Computed properties of H2TaSbS6 (R3)

H2TaSbS6 was derived from H2TaNbO6 (R3; itself made from LiNbO3 by substitution) by replacing O by S, then replacing Nb by Sb.

Method
PBE+D3(BJ): plane-wave DFT (GPAW), gave the structure

Computing times, on virtual CPUs of a shared server
Method | k-points | One run
PBE+D3(BJ) (GPAW) | 7×7×7 | 3.8 min on 6 CPUs
One run is the wall time to compute the 10-atom cell from scratch, at fixed geometry with those k-points, plus any analysis of its bands, orbitals and charges, which differs between methods.

A machine-learned potential finds that this structure, once disturbed, distorts and gains at least 171 meV per atom. The density of states is a broadened average over interpolated bands, and can be 20% or more from the value at the Fermi level itself. The formation energy's elemental references include the S8 molecule.

Structure
Trigonal, R3 (No. 146, hexagonal axes), with a = 5.903 Å, c = 17.416 Å
H 3a (0, 0, 0.4244), 3a (0, 0, 0.5765)
S 9b (0.0122, 0.3499, 0.2513), 9b (0.6414, 0.0009, 0.0814)
Sb 3a (0, 0, 0.1579)
Ta 3a (0, 0, 0.8432)

Properties
Property | PBE+D3(BJ)
Formation energy (eV/atom) | −0.227
Volume per atom (Å³) | 17.52
Density of states at E_F (states/eV per atom) | 0.24

It has no band gap in PBE+D3(BJ), and the states at the Fermi level are mainly S p. Local-orbital LDA in the program SIESTA disagrees on the formation energy, giving −0.365 eV/atom.